Monoclinic Sr4Ga2Ge2BiAs from first principles

Sr4Ga2Ge2BiAs was built from Sr2AlGeAs (P21/m) by replacing 50% of the As by Bi in an ordered pattern, then replacing Al by Ga.

Structure relaxed by PBEsol in the program GPAW.

Computing times, on virtual CPUs of a shared Intel Xeon server
Method | k-points | One run
PBEsol (GPAW) | 4×8×4 | 2.9 min on 4 CPUs
r2SCAN (VASP) | 4×8×4 | not given
mBEEF (VASP) | 4×8×4 | not given
One run is the wall time to compute the 10-atom cell from scratch, at fixed geometry with those k-points, plus any analysis of its bands, orbitals and charges, which differs between methods.

A machine-learned potential finds that this structure, once disturbed, distorts and gains at least 30 meV per atom. The density of states is a broadened average over interpolated bands, and can be 20% or more from the value at the Fermi level itself.

Property | PBEsol
Formation energy (eV/atom) | −0.582
Volume per atom (Å³) | 30.35
Density of states at E_F (states/eV per atom) | 0.27

It has no band gap in PBEsol. The machine-learned potential PET-OMAD-S has no result, as it relaxes the parent to another structure.

Monoclinic, Pm (No. 6), with a = 7.688 Å, b = 4.253 Å, c = 9.650 Å, β = 105.8°
Ga 1b (0.479, 1/2, 0.720), 1a (0.491, 0, 0.274)
Ge 1b (0.676, 1/2, 0.301), 1a (0.292, 0, 0.684)
Bi 1b (0.835, 1/2, 0.830)
As 1a (0.170, 0, 0.172)
Sr 1b (0.201, 1/2, 0.403), 1a (0.816, 0, 0.570), 1b (0.266, 1/2, 0.977), 1a (0.773, 0, 0.069)